Relaxed structures: BaPt4Ge12

The amount of Al in BaPt4Ge12 was varied, by putting it in place of one Ge atom in cells of 34 and 17 atoms. In each cell the atoms and the lattice relaxed.

BaPt4Ge12 (Im-3), relaxed in HSE12s:
{"group": "Im-3", "cell": {"a": 8.696}, "sites": [["Ba", "2a", 0, 0, 0], ["Ge", "24g", 0, 0.1531, 0.3569], ["Pt", "8c", 0.25, 0.25, 0.25]]}

Al substituting for Ge in BaPt4Ge12 (Im-3), 4.17% Al, relaxed in r2SCAN:
34
Lattice="8.7488 0.0309 0 -0.0308 -8.6919 0 0 0 -8.7638" pbc="T T T"
Ge 3.002 -4.358 -7.517
Ge 5.628 -4.303 -7.49
Ge -0.01 -5.605 -7.437
Ge 0.005 -3.105 -7.443
Pt 2.175 -6.532 -6.579
Pt 2.185 -2.186 -6.574
Pt 6.572 -2.125 -6.558
Pt 6.565 -6.491 -6.543
Ge 4.369 -7.45 -5.75
Ge 4.354 -1.233 -5.692
Ge 7.409 -8.658 -5.63
Ge 1.325 -0.009 -5.634
Ge 1.274 -5.709 -4.382
Ge 7.545 -5.56 -4.382
Ba 4.364 -4.347 -4.382
Ge 1.246 -2.989 -4.382
Ge 7.493 -2.966 -4.382
Ge 7.409 -8.658 -3.133
Ge 4.354 -1.233 -3.072
Ge 1.325 -0.009 -3.13
Ge 4.369 -7.45 -3.014
Pt 2.175 -6.532 -2.184
Pt 6.565 -6.491 -2.221
Pt 2.185 -2.186 -2.19
Pt 6.572 -2.125 -2.206
Ge -0.01 -5.605 -1.327
Ge 5.628 -4.303 -1.274
Ge 0.005 -3.105 -1.32
Ge 3.002 -4.358 -1.246
Ge 3.071 -7.457 0
Al 5.571 -6.836 0
Ge 5.567 -1.663 0
Ge 3.097 -1.314 0
Ba 8.712 0.01 0

Al substituting for Ge in BaPt4Ge12 (Im-3), 4.17% Al, relaxed in PBEsol (doubtful: this method may have relaxed the cell to another structure than the given one):
34
Lattice="8.7031 0.0126 0 -0.0125 -8.6521 0 0 0 -8.682" pbc="T T T"
Ge -0.002 -5.588 -7.362
Ge 3.016 -4.337 -7.435
Ge 5.655 -4.307 -7.427
Ge -0.005 -3.083 -7.365
Pt 2.174 -6.499 -6.512
Pt 6.535 -6.469 -6.487
Pt 2.171 -2.18 -6.51
Pt 6.526 -2.138 -6.511
Ge 4.357 -7.41 -5.692
Ge 4.338 -1.251 -5.654
Ge 7.38 -8.635 -5.592
Ge 1.325 -0.011 -5.593
Ge 1.275 -5.669 -4.341
Ge 7.49 -5.558 -4.341
Ba 4.347 -4.334 -4.341
Ge 1.248 -2.997 -4.341
Ge 7.444 -2.956 -4.341
Ge 7.38 -8.635 -3.09
Ge 1.325 -0.011 -3.089
Ge 4.357 -7.41 -2.99
Ge 4.338 -1.251 -3.028
Pt 2.174 -6.499 -2.17
Pt 6.535 -6.469 -2.195
Pt 2.171 -2.18 -2.172
Pt 6.526 -2.138 -2.171
Ge -0.002 -5.588 -1.32
Ge 5.655 -4.307 -1.255
Ge -0.005 -3.083 -1.317
Ge 3.016 -4.337 -1.247
Ge 3.029 -7.403 0
Al 5.588 -7.122 0
Ge 5.566 -1.377 0
Ge 3.07 -1.32 0
Ba 8.693 -0.014 0

Al substituting for Ge in BaPt4Ge12 (Im-3), 4.17% Al, relaxed in HSE12s:
34
Lattice="8.7346 0.0756 0 -0.0753 -8.6581 0 0 0 -8.7481" pbc="T T T"
Ge 2.973 -4.34 -7.507
Ge 5.613 -4.24 -7.472
Ge -0.049 -5.582 -7.413
Ge 0 -3.086 -7.421
Pt 2.137 -6.501 -6.572
Pt 2.172 -2.169 -6.562
Pt 6.519 -6.419 -6.53
Pt 6.548 -2.077 -6.549
Ge 4.336 -7.402 -5.782
Ge 4.329 -1.212 -5.683
Ge 7.34 -8.586 -5.62
Ge 1.319 0.001 -5.624
Ge 1.251 -5.709 -4.374
Ge 7.513 -5.506 -4.374
Ba 4.333 -4.312 -4.374
Ge 1.224 -2.927 -4.374
Ge 7.459 -2.9 -4.374
Ge 7.34 -8.586 -3.128
Ge 4.329 -1.212 -3.065
Ge 1.319 0.001 -3.124
Ge 4.336 -7.402 -2.966
Pt 2.137 -6.501 -2.176
Pt 6.519 -6.419 -2.218
Pt 2.172 -2.169 -2.186
Pt 6.548 -2.077 -2.199
Ge -0.049 -5.582 -1.335
Ge 5.613 -4.24 -1.276
Ge 0 -3.086 -1.327
Ge 2.973 -4.34 -1.241
Ge 3.024 -7.427 0
Al 5.529 -6.777 0
Ge 5.553 -1.627 0
Ge 3.082 -1.327 0
Ba 8.702 0.055 0

Al substituting for Ge in BaPt4Ge12 (Im-3), 4.17% Al, relaxed in HSE06:
34
Lattice="8.742 0.0843 0 -0.0839 -8.6725 0 0 0 -8.7555" pbc="T T T"
Ge 2.971 -4.347 -7.514
Ge 5.62 -4.239 -7.479
Ge 8.686 -5.507 -7.42
Ge -0.003 -3.091 -7.428
Pt 2.134 -6.51 -6.578
Pt 2.172 -2.173 -6.568
Pt 6.551 -2.07 -6.556
Pt 6.519 -6.423 -6.536
Ge 4.335 -7.411 -5.789
Ge 4.329 -1.211 -5.687
Ge 7.338 -8.593 -5.624
Ge 1.324 0.002 -5.629
Ge 1.246 -5.72 -4.378
Ge 7.512 -5.508 -4.378
Ba 4.33 -4.316 -4.378
Ge 1.221 -2.927 -4.378
Ge 7.459 -2.899 -4.378
Ge 7.338 -8.593 -3.131
Ge 4.329 -1.211 -3.069
Ge 1.324 0.002 -3.126
Ge 4.335 -7.411 -2.966
Pt 2.134 -6.51 -2.177
Pt 6.519 -6.423 -2.219
Pt 2.172 -2.173 -2.188
Pt 6.551 -2.07 -2.2
Ge 8.686 -5.507 -1.336
Ge 5.62 -4.239 -1.276
Ge -0.003 -3.091 -1.328
Ge 2.971 -4.347 -1.241
Ge 3.015 -7.442 0
Al 5.525 -6.791 0
Ge 5.554 -1.605 0
Ge 3.077 -1.328 0
Ba 8.71 0.064 0

Al substituting for Ge in BaPt4Ge12 (Im-3), 8.33% Al, relaxed in r2SCAN:
17
Lattice="-4.3611 4.3221 -4.4044 4.4013 4.3628 4.4044 4.3611 -4.3221 -4.4044" pbc="T T T"
Pt -2.153 2.153 -6.578
Ge 1.263 0.011 -5.686
Ge 1.26 2.612 -4.404
Ge -1.185 3.072 -4.404
Ba 4.373 4.334 -4.404
Ge 4.373 -1.234 -3.09
Ge 1.263 0.011 -3.123
Ge 4.418 1.248 -3.057
Pt -2.153 2.153 -2.23
Pt 2.226 2.178 -2.176
Ge 0.012 3.088 -1.314
Ge 0.057 5.57 -1.347
Ge 3.049 4.348 -1.248
Ge 3.133 1.278 0
Al 5.64 1.875 0
Ge 3.049 4.348 1.248
Pt 2.226 2.178 2.176

Al substituting for Ge in BaPt4Ge12 (Im-3), 8.33% Al, relaxed in PBEsol (doubtful: this method may have relaxed the cell to another structure than the given one):
17
Lattice="-4.3404 4.2948 -4.3569 4.3822 4.3371 4.3569 4.3404 -4.2948 -4.3569" pbc="T T T"
Pt -2.154 2.139 -6.512
Ge 1.305 0.006 -5.616
Ge 1.256 2.861 -4.357
Ge -1.218 3.041 -4.357
Ba 4.377 4.304 -4.357
Ge 1.305 0.006 -3.098
Ge 4.345 -1.241 -3.046
Ge 4.388 1.254 -3.019
Pt -2.154 2.139 -2.201
Pt 2.2 2.171 -2.172
Ge 0.005 3.054 -1.311
Ge 0.047 5.549 -1.338
Ge 3.062 4.32 -1.248
Ge 3.071 1.294 0
Al 5.618 1.605 0
Ge 3.062 4.32 1.248
Pt 2.2 2.171 2.172

Al substituting for Ge in BaPt4Ge12 (Im-3), 8.33% Al, relaxed in HSE12s:
17
Lattice="-4.3385 4.2961 -4.3948 4.404 4.3623 4.3948 4.3385 -4.2961 -4.3948" pbc="T T T"
Pt -2.144 2.146 -6.565
Ge 1.273 0.023 -5.675
Ge 1.271 2.604 -4.395
Ge -1.172 3.043 -4.395
Ba 4.378 4.331 -4.395
Ge 4.353 -1.217 -3.079
Ge 1.273 0.023 -3.115
Ge 4.417 1.261 -3.04
Pt -2.144 2.146 -2.225
Pt 2.224 2.179 -2.171
Ge 0.078 5.557 -1.355
Ge 0.014 3.079 -1.316
Ge 3.051 4.342 -1.242
Ge 3.112 1.287 0
Al 5.633 1.87 0
Ge 3.051 4.342 1.242
Pt 2.224 2.179 2.171

Al substituting for Ge in BaPt4Ge12 (Im-3), 8.33% Al, relaxed in HSE06:
17
Lattice="-4.3403 4.3013 -4.3979 4.41 4.3719 4.3979 4.3403 -4.3013 -4.3979" pbc="T T T"
Pt -2.144 2.146 -6.57
Ge 1.28 0.023 -5.678
Ge 1.272 2.621 -4.398
Ge -1.177 3.047 -4.398
Ba 4.384 4.34 -4.398
Ge 4.355 -1.218 -3.081
Ge 1.28 0.023 -3.118
Ge 4.422 1.265 -3.042
Pt -2.144 2.146 -2.226
Pt 2.228 2.186 -2.174
Ge 0.081 5.566 -1.355
Ge 0.014 3.084 -1.317
Ge 3.057 4.35 -1.243
Ge 3.11 1.287 0
Al 5.637 1.87 0
Ge 3.057 4.35 1.243
Pt 2.228 2.186 2.174
